Relaxed structures: CuSiSO2

In CuSiSO2 at 4 GPa, every Cu atom was replaced by Co, Zn or Pd. Each began in the structure of CuSiSO2, and the atoms and the lattice relaxed at 4 GPa within its symmetry.

CuSiSO2 (Pmc21), at 4 GPa, spin-polarized, relaxed in r2SCAN+rVV10 (our DFT code):
{"group": "Pmc2_1", "cell": {"a": 2.907, "b": 5.828, "c": 7.643}, "sites": [["Cu", "2a", 0, 0.0984, 0.5262], ["O", "2a", 0, 0.4391, 0.7324], ["O", "2b", 0.5, 0.2986, 0.4413], ["S", "2b", 0.5, 0.1824, 0.0434], ["Si", "2b", 0.5, 0.4269, 0.2567]]}

CuSiSO2 (Pmc21), at 4 GPa, spin-polarized, relaxed in rVV10 (our DFT code):
{"group": "Pmc2_1", "cell": {"a": 2.952, "b": 5.942, "c": 7.69}, "sites": [["Cu", "2a", 0, 0.0917, 0.5247], ["O", "2a", 0, 0.4452, 0.7348], ["O", "2b", 0.5, 0.2935, 0.4428], ["S", "2b", 0.5, 0.1872, 0.0394], ["Si", "2b", 0.5, 0.4232, 0.2582]]}

CoSiSO2 (Pmc21), at 4 GPa, spin-polarized, relaxed in r2SCAN+rVV10 (our DFT code):
{"group": "Pmc2_1", "cell": {"a": 3.17, "b": 5.558, "c": 6.304}, "sites": [["Co", "2a", 0, 0.1214, 0.5298], ["O", "2a", 0, 0.4361, 0.7433], ["O", "2b", 0.5, 0.3431, 0.4721], ["S", "2b", 0.5, 0.1382, 0.0359], ["Si", "2b", 0.5, 0.471, 0.2188]]}

CoSiSO2 (Pmc21), at 4 GPa, spin-polarized, relaxed in rVV10 (our DFT code):
{"group": "Pmc2_1", "cell": {"a": 3.186, "b": 5.613, "c": 6.459}, "sites": [["Co", "2a", 0, 0.1185, 0.5319], ["O", "2a", 0, 0.4308, 0.7426], ["O", "2b", 0.5, 0.3441, 0.47], ["S", "2b", 0.5, 0.1362, 0.0361], ["Si", "2b", 0.5, 0.4672, 0.2193]]}

ZnSiSO2 (Pmc21), at 4 GPa, relaxed in r2SCAN+rVV10 (our DFT code):
{"group": "Pmc2_1", "cell": {"a": 3.303, "b": 5.816, "c": 6.031}, "sites": [["O", "2a", 0, 0.4659, 0.73], ["O", "2b", 0.5, 0.3477, 0.4703], ["S", "2b", 0.5, 0.1395, 0.0142], ["Si", "2b", 0.5, 0.4544, 0.2022], ["Zn", "2a", 0, 0.1411, 0.5832]]}

ZnSiSO2 (Pmc21), at 4 GPa, relaxed in rVV10 (our DFT code):
{"group": "Pmc2_1", "cell": {"a": 3.342, "b": 5.876, "c": 6.199}, "sites": [["O", "2a", 0, 0.4574, 0.7299], ["O", "2b", 0.5, 0.3515, 0.4665], ["S", "2b", 0.5, 0.1389, 0.0207], ["Si", "2b", 0.5, 0.4549, 0.2021], ["Zn", "2a", 0, 0.1373, 0.5808]]}

PdSiSO2 (Pmma), at 4 GPa, relaxed in r2SCAN+rVV10 (our DFT code) (doubtful):
{"group": "Pmma", "cell": {"a": 6.023, "b": 3.309, "c": 5.702}, "sites": [["O", "2c", 0, 0, 0.5], ["O", "2f", 0.25, 0.5, 0.3199], ["Pd", "2e", 0.25, 0, 0.0744], ["S", "2f", 0.25, 0.5, 0.8135], ["Si", "2d", 0, 0.5, 0.5]]}

PdSiSO2 (Pmma), at 4 GPa, relaxed in rVV10 (our DFT code):
{"group": "Pmma", "cell": {"a": 6.125, "b": 3.351, "c": 5.796}, "sites": [["O", "2c", 0, 0, 0.5], ["O", "2f", 0.25, 0.5, 0.3191], ["Pd", "2e", 0.25, 0, 0.0711], ["S", "2f", 0.25, 0.5, 0.8102], ["Si", "2d", 0, 0.5, 0.5]]}

PdSiSO2 (Pmma), at 4 GPa, relaxed in LDA (SIESTA):
{"group": "Pmma", "cell": {"a": 5.948, "b": 3.32, "c": 5.622}, "sites": [["O", "2c", 0, 0, 0.5], ["O", "2f", 0.25, 0.5, 0.3123], ["Pd", "2e", 0.25, 0, 0.0715], ["S", "2f", 0.25, 0.5, 0.8114], ["Si", "2d", 0, 0.5, 0.5]]}
